Rb4Au4Se2TeS (Imm2)

This crystal was built from Rb2Au2SeTe (Amm2) by replacing 50% of the Te by S in an ordered pattern.

How was it computed?
Structure relaxed by HSE06 in our DFT code. Relaxed separately: r2SCAN (our DFT code) and r2SCAN+D3(BJ)-ATM+SOC (our DFT code).

Computing times, on virtual CPUs of a shared AMD EPYC server
Method | k-points | One run
HSE06 (our DFT code) | 3×3×3 | 2 min on 2 CPUs
r2SCAN (our DFT code) | 4×4×4 | 2.3 min on 1 CPU
r2SCAN+D3(BJ)-ATM+SOC (our DFT code) | 4×4×4 | 93 s on 4 CPUs
r2SCANh+SOC (our DFT code) | 3×3×3 | 3.3 min on 16 CPUs
One run is the wall time to compute the 12-atom cell from scratch, at fixed geometry with those k-points, plus any analysis of its bands, orbitals and charges, which differs between methods. Semilocal runs correct the energies, forces and stresses of HSE06 (our DFT code) and r2SCANh+SOC (our DFT code) for a coarse k-mesh, and a single run's time leaves them out.

The formation energy's elemental references include the S8 molecule.

What does the calculation predict?
Band gap (eV): HSE06 gives 2.63, r2SCAN gives 2.13, r2SCAN+D3(BJ)-ATM+SOC gives 2.01
Formation energy (eV/atom): HSE06 gives −0.807, r2SCAN gives −0.844, r2SCAN+D3(BJ)-ATM+SOC gives −0.822
Volume per atom (Å³): HSE06 gives 35.28, r2SCAN gives 33.68, r2SCAN+D3(BJ)-ATM+SOC gives 32.44
Harmonic-mean electron mass (m_e): r2SCAN gives 0.430, r2SCAN+D3(BJ)-ATM+SOC gives 0.464

In HSE06 the gap is indirect. Local-orbital LDA in the program SIESTA disagrees on the volume per atom, giving 29.60 Å³.

What is known of its stability?
At 0 K, HSE06 finds no imaginary vibration at the zone centre, though PBEsol in our DFT code finds a vibration that is very soft or unstable.

Where are the atoms?
The crystal is orthorhombic (Imm2). Its primitive cell in POSCAR format:
Rb4Au4Se2TeS
1.0
0 6.9741 0
0 0 -8.3599
-7.2619 3.4871 -4.1799
Se Rb S Te Au
2 4 1 1 4
Direct
0.2367 0.0752 0.5265
0.7633 0.6018 0.4735
0 0.026 0
0.5 0.4925 0
0.2463 0.5215 0.5074
0.7537 0.029 0.4926
0 0.4463 0
0.5 0.9482 0
0.1158 0.7528 0.7684
0.6362 0.2846 0.7275
0.3638 0.0121 0.2725
0.8842 0.5212 0.2316